Relaxed structures: BaFe2S4

Biaxial strain was applied to BaFe2S4 in the (001) plane. Positive strain is tensile. Indices refer to the conventional cell of the ordered crystal (I4/m). The atoms and the rest of the lattice relaxed, so that the only stress is the imposed one.

BaFe2S4 (I4/m), spin-polarized, relaxed in r2SCAN (VASP):
{"group": "I4/m", "cell": {"a": 7.74, "c": 5.341}, "sites": [["Ba", "2a", 0, 0, 0], ["Fe", "4d", 0, 0.5, 0.25], ["S", "8h", 0.1195, 0.6949, 0.5]]}

BaFe2S4 (I4/m), +0.8% biaxial strain in the (001) plane, spin-polarized, relaxed in r2SCAN (VASP):
{"group": "I4/m", "cell": {"a": 7.802, "c": 5.332}, "sites": [["Ba", "2a", 0, 0, 0], ["Fe", "4d", 0, 0.5, 0.25], ["S", "8h", 0.12, 0.6931, 0.5]]}

BaFe2S4 (I4/m), +0.8% biaxial strain in the (001) plane, spin-polarized, relaxed in PBE (GPAW):
{"group": "I4/m", "cell": {"a": 7.819, "c": 5.206}, "sites": [["Ba", "2a", 0, 0, 0], ["Fe", "4d", 0, 0.5, 0.25], ["S", "8h", 0.1181, 0.6948, 0.5]]}

BaFe2S4 (I4/m), +1.6% biaxial strain in the (001) plane, spin-polarized, relaxed in r2SCAN (VASP):
{"group": "I4/m", "cell": {"a": 7.863, "c": 5.324}, "sites": [["Ba", "2a", 0, 0, 0], ["Fe", "4d", 0, 0.5, 0.25], ["S", "8h", 0.1206, 0.6912, 0.5]]}

BaFe2S4 (I4/m), +1.6% biaxial strain in the (001) plane, spin-polarized, relaxed in PBE (GPAW):
{"group": "I4/m", "cell": {"a": 7.881, "c": 5.199}, "sites": [["Ba", "2a", 0, 0, 0], ["Fe", "4d", 0, 0.5, 0.25], ["S", "8h", 0.1187, 0.6929, 0.5]]}

BaFe2S4 (I4/m), +2.4% biaxial strain in the (001) plane, spin-polarized, relaxed in r2SCAN (VASP):
{"group": "I4/m", "cell": {"a": 7.925, "c": 5.318}, "sites": [["Ba", "2a", 0, 0, 0], ["Fe", "4d", 0, 0.5, 0.25], ["S", "8h", 0.1212, 0.6892, 0.5]]}

BaFe2S4 (I4/m), +2.4% biaxial strain in the (001) plane, spin-polarized, relaxed in PBE (GPAW):
{"group": "I4/m", "cell": {"a": 7.943, "c": 5.193}, "sites": [["Ba", "2a", 0, 0, 0], ["Fe", "4d", 0, 0.5, 0.25], ["S", "8h", 0.1194, 0.6909, 0.5]]}

BaFe2S4 (I4/m), +2.4% biaxial strain in the (001) plane, other dimensions held, spin-polarized, relaxed in r2SCAN (VASP):
{"group": "I4/m", "cell": {"a": 7.925, "c": 5.339}, "sites": [["Ba", "2a", 0, 0, 0], ["Fe", "4d", 0, 0.5, 0.25], ["S", "8h", 0.1216, 0.6887, 0.5]]}

BaFe2S4 (I4/m), +2.4% biaxial strain in the (001) plane, other dimensions held, spin-polarized, relaxed in PBE (GPAW):
{"group": "I4/m", "cell": {"a": 7.943, "c": 5.213}, "sites": [["Ba", "2a", 0, 0, 0], ["Fe", "4d", 0, 0.5, 0.25], ["S", "8h", 0.1197, 0.6905, 0.5]]}
